Relaxed structures: InSe

In InSe, one In atom in 16 was replaced by Nb, Ru or Hf. All runs used one cell of 32 atoms, in which the atoms and the lattice relaxed.

InSe (P63/mmc), relaxed in vdW-DF3-opt1 (Quantum ESPRESSO):
{"group": "P6_3/mmc", "cell": {"a": 4.015, "c": 16.815}, "sites": [["In", "4f", "1/3", "2/3", 0.6673], ["Se", "4f", "1/3", "2/3", 0.0912]]}

Nb substituting for In in InSe (P63/mmc), 1 in 16, spin-polarized, relaxed in r2SCAN+D3(BJ) (our DFT code):
{"group": "P3m1", "cell": {"a": 8.042, "c": 16.934}, "sites": [["In", "1a", 0, 0, 0.312], ["In", "1c", "2/3", "1/3", 0.668], ["In", "1c", "2/3", "1/3", 0.8324], ["In", "3d", 0.0039, 0.502, 0.3378], ["In", "3d", 0.1668, 0.3335, 0.6687], ["In", "3d", 0.1673, 0.3345, 0.8331], ["In", "3d", 0.5017, 0.0033, 0.1738], ["Nb", "1a", 0, 0, 0.1419], ["Se", "1a", 0, 0, 0.5947], ["Se", "1a", 0, 0, 0.9074], ["Se", "1c", "2/3", "1/3", 0.096], ["Se", "1c", "2/3", "1/3", 0.4089], ["Se", "3d", 0.0005, 0.5003, 0.5939], ["Se", "3d", 0.1598, 0.3195, 0.405], ["Se", "3d", 0.1709, 0.3417, 0.0929], ["Se", "3d", 0.5004, 0.0008, 0.9078]]}

Nb substituting for In in InSe (P63/mmc), 1 in 16, spin-polarized, relaxed in rVV10 (our DFT code):
{"group": "P3m1", "cell": {"a": 8.236, "c": 16.781}, "sites": [["In", "1a", 0, 0, 0.3044], ["In", "1c", "2/3", "1/3", 0.6654], ["In", "1c", "2/3", "1/3", 0.8344], ["In", "3d", 0.0031, 0.5016, 0.3424], ["In", "3d", 0.1663, 0.3326, 0.6675], ["In", "3d", 0.1669, 0.3339, 0.8366], ["In", "3d", 0.5039, 0.0077, 0.1736], ["Nb", "1a", 0, 0, 0.13], ["Se", "1a", 0, 0, 0.591], ["Se", "1a", 0, 0, 0.9142], ["Se", "1c", "2/3", "1/3", 0.0911], ["Se", "1c", "2/3", "1/3", 0.4154], ["Se", "3d", 0.0016, 0.5008, 0.5906], ["Se", "3d", 0.1561, 0.3122, 0.406], ["Se", "3d", 0.1702, 0.3403, 0.089], ["Se", "3d", 0.5009, 0.0018, 0.9123]]}

Nb substituting for In in InSe (P63/mmc), 1 in 16, spin-polarized, relaxed in r2SCAN+rVV10 (our DFT code):
{"group": "P3m1", "cell": {"a": 8.034, "c": 16.915}, "sites": [["In", "1a", 0, 0, 0.3117], ["In", "1c", "2/3", "1/3", 0.6677], ["In", "1c", "2/3", "1/3", 0.8323], ["In", "3d", 0.004, 0.502, 0.3382], ["In", "3d", 0.1668, 0.3335, 0.6685], ["In", "3d", 0.1673, 0.3345, 0.8331], ["In", "3d", 0.5017, 0.0034, 0.174], ["Nb", "1a", 0, 0, 0.1414], ["Se", "1a", 0, 0, 0.5941], ["Se", "1a", 0, 0, 0.9078], ["Se", "1c", "2/3", "1/3", 0.0958], ["Se", "1c", "2/3", "1/3", 0.4096], ["Se", "3d", 0.0006, 0.5003, 0.5933], ["Se", "3d", 0.1595, 0.319, 0.4055], ["Se", "3d", 0.1711, 0.3422, 0.0925], ["Se", "3d", 0.5005, 0.0009, 0.9081]]}

Nb substituting for In in InSe (P63/mmc), 1 in 16, spin-polarized, relaxed in HSE06+D3(BJ) (our DFT code):
{"group": "P3m1", "cell": {"a": 7.965, "c": 16.337}, "sites": [["In", "1a", 0, 0, 0.307], ["In", "1c", "2/3", "1/3", 0.6651], ["In", "1c", "2/3", "1/3", 0.8338], ["In", "3d", 0.003, 0.5015, 0.3406], ["In", "3d", 0.1658, 0.3317, 0.6681], ["In", "3d", 0.1666, 0.3332, 0.8374], ["In", "3d", 0.5024, 0.0048, 0.1724], ["Nb", "1a", 0, 0, 0.1305], ["Se", "1a", 0, 0, 0.5903], ["Se", "1a", 0, 0, 0.9167], ["Se", "1c", "2/3", "1/3", 0.091], ["Se", "1c", "2/3", "1/3", 0.4149], ["Se", "3d", 0.0027, 0.5014, 0.5905], ["Se", "3d", 0.1572, 0.3145, 0.4072], ["Se", "3d", 0.1747, 0.3494, 0.0875], ["Se", "3d", 0.5013, 0.0026, 0.9131]]}

Ru substituting for In in InSe (P63/mmc), 1 in 16, spin-polarized, relaxed in r2SCAN+D3(BJ) (our DFT code):
{"group": "P3m1", "cell": {"a": 8.023, "c": 16.838}, "sites": [["In", "1a", 0, 0, 0.3102], ["In", "1c", "2/3", "1/3", 0.6679], ["In", "1c", "2/3", "1/3", 0.834], ["In", "3d", 0.167, 0.3341, 0.668], ["In", "3d", 0.1673, 0.3346, 0.8331], ["In", "3d", 0.5009, 0.0018, 0.3352], ["In", "3d", 0.5029, 0.0058, 0.1712], ["Ru", "1a", 0, 0, 0.152], ["Se", "1a", 0, 0, 0.5935], ["Se", "1a", 0, 0, 0.9071], ["Se", "1c", "2/3", "1/3", 0.0921], ["Se", "1c", "2/3", "1/3", 0.4115], ["Se", "3d", 0.0001, 0.5001, 0.5925], ["Se", "3d", 0.0006, 0.5003, 0.9093], ["Se", "3d", 0.1592, 0.3184, 0.4015], ["Se", "3d", 0.1594, 0.3187, 0.0998]]}

Ru substituting for In in InSe (P63/mmc), 1 in 16, spin-polarized, relaxed in rVV10 (our DFT code):
{"group": "P3m1", "cell": {"a": 8.203, "c": 16.803}, "sites": [["In", "1a", 0, 0, 0.3099], ["In", "1c", "2/3", "1/3", 0.6664], ["In", "1c", "2/3", "1/3", 0.8362], ["In", "3d", 0.0001, 0.5, 0.338], ["In", "3d", 0.1673, 0.3346, 0.6659], ["In", "3d", 0.1677, 0.3355, 0.8343], ["In", "3d", 0.5021, 0.0042, 0.1703], ["Ru", "1a", 0, 0, 0.1488], ["Se", "1a", 0, 0, 0.5905], ["Se", "1a", 0, 0, 0.9089], ["Se", "1c", "2/3", "1/3", 0.0905], ["Se", "1c", "2/3", "1/3", 0.4143], ["Se", "3d", 0.0011, 0.5005, 0.9128], ["Se", "3d", 0.1571, 0.3142, 0.096], ["Se", "3d", 0.1584, 0.3168, 0.4052], ["Se", "3d", 0.5001, 0.0003, 0.589]]}

Ru substituting for In in InSe (P63/mmc), 1 in 16, spin-polarized, relaxed in r2SCAN+rVV10 (our DFT code):
{"group": "P3m1", "cell": {"a": 8.016, "c": 16.82}, "sites": [["In", "1a", 0, 0, 0.3101], ["In", "1c", "2/3", "1/3", 0.6677], ["In", "1c", "2/3", "1/3", 0.834], ["In", "3d", 0.1671, 0.3341, 0.6678], ["In", "3d", 0.1674, 0.3347, 0.8331], ["In", "3d", 0.5008, 0.0016, 0.3355], ["In", "3d", 0.5029, 0.0057, 0.1713], ["Ru", "1a", 0, 0, 0.1518], ["Se", "1a", 0, 0, 0.5931], ["Se", "1a", 0, 0, 0.9074], ["Se", "1c", "2/3", "1/3", 0.0918], ["Se", "1c", "2/3", "1/3", 0.412], ["Se", "3d", 0.0002, 0.5001, 0.5919], ["Se", "3d", 0.0006, 0.5003, 0.9097], ["Se", "3d", 0.1591, 0.3181, 0.4021], ["Se", "3d", 0.1594, 0.3188, 0.0994]]}

Hf substituting for In in InSe (P63/mmc), 1 in 16, relaxed in r2SCAN+D3(BJ) (our DFT code):
{"group": "P3m1", "cell": {"a": 8.096, "c": 16.598}, "sites": [["Hf", "1a", 0, 0, 0.1147], ["In", "1a", 0, 0, 0.2985], ["In", "1c", "2/3", "1/3", 0.667], ["In", "1c", "2/3", "1/3", 0.834], ["In", "3d", 0, 0.5, 0.3407], ["In", "3d", 0.165, 0.3299, 0.6709], ["In", "3d", 0.1657, 0.3315, 0.8395], ["In", "3d", 0.5066, 0.0131, 0.1735], ["Se", "1a", 0, 0, 0.594], ["Se", "1a", 0, 0, 0.9216], ["Se", "1c", "2/3", "1/3", 0.0892], ["Se", "1c", "2/3", "1/3", 0.415], ["Se", "3d", 0.0032, 0.5016, 0.5956], ["Se", "3d", 0.1555, 0.311, 0.4006], ["Se", "3d", 0.1774, 0.3547, 0.0895], ["Se", "3d", 0.5017, 0.0035, 0.9117]]}

Hf substituting for In in InSe (P63/mmc), 1 in 16, relaxed in rVV10 (our DFT code) (doubtful: this method may have relaxed the cell to another structure than the given one):
{"group": "P3m1", "cell": {"a": 8.287, "c": 16.577}, "sites": [["Hf", "1a", 0, 0, 0.1007], ["In", "1a", 0, 0, 0.292], ["In", "1c", "2/3", "1/3", 0.665], ["In", "1c", "2/3", "1/3", 0.8352], ["In", "3d", 0.0021, 0.5011, 0.346], ["In", "3d", 0.1647, 0.3294, 0.6681], ["In", "3d", 0.1676, 0.3353, 0.8404], ["In", "3d", 0.508, 0.016, 0.1749], ["Se", "1a", 0, 0, 0.5894], ["Se", "1a", 0, 0, 0.9241], ["Se", "1c", "2/3", "1/3", 0.087], ["Se", "1c", "2/3", "1/3", 0.4196], ["Se", "3d", 0.0026, 0.5013, 0.5918], ["Se", "3d", 0.1528, 0.3055, 0.4032], ["Se", "3d", 0.1777, 0.3554, 0.0895], ["Se", "3d", 0.5022, 0.0044, 0.9151]]}

Hf substituting for In in InSe (P63/mmc), 1 in 16, relaxed in vdW-DF3-opt1 (Quantum ESPRESSO) (doubtful: this method may have relaxed the cell to another structure than the given one):
{"group": "P3m1", "cell": {"a": 8.101, "c": 16.35}, "sites": [["Hf", "1a", 0, 0, 0.1025], ["In", "1a", 0, 0, 0.2924], ["In", "1c", "2/3", "1/3", 0.6654], ["In", "1c", "2/3", "1/3", 0.8347], ["In", "3d", 0.0011, 0.5005, 0.3444], ["In", "3d", 0.1647, 0.3295, 0.6695], ["In", "3d", 0.1672, 0.3343, 0.8408], ["In", "3d", 0.5079, 0.0158, 0.1744], ["Se", "1a", 0, 0, 0.5905], ["Se", "1a", 0, 0, 0.9251], ["Se", "1c", "2/3", "1/3", 0.0862], ["Se", "1c", "2/3", "1/3", 0.4194], ["Se", "3d", 0.0032, 0.5016, 0.5924], ["Se", "3d", 0.1527, 0.3053, 0.4025], ["Se", "3d", 0.1789, 0.3577, 0.0885], ["Se", "3d", 0.5024, 0.0049, 0.9155]]}

Hf substituting for In in InSe (P63/mmc), 1 in 16, relaxed in r2SCAN+rVV10 (our DFT code):
{"group": "P3m1", "cell": {"a": 8.088, "c": 16.574}, "sites": [["Hf", "1a", 0, 0, 0.1134], ["In", "1a", 0, 0, 0.2979], ["In", "1c", "2/3", "1/3", 0.6667], ["In", "1c", "2/3", "1/3", 0.8339], ["In", "3d", 0.0001, 0.5, 0.3411], ["In", "3d", 0.165, 0.33, 0.6708], ["In", "3d", 0.1659, 0.3317, 0.8396], ["In", "3d", 0.5067, 0.0134, 0.1737], ["Se", "1a", 0, 0, 0.5935], ["Se", "1a", 0, 0, 0.9222], ["Se", "1c", "2/3", "1/3", 0.0888], ["Se", "1c", "2/3", "1/3", 0.4157], ["Se", "3d", 0.0033, 0.5017, 0.595], ["Se", "3d", 0.1552, 0.3103, 0.401], ["Se", "3d", 0.1778, 0.3556, 0.0892], ["Se", "3d", 0.5019, 0.0037, 0.9123]]}
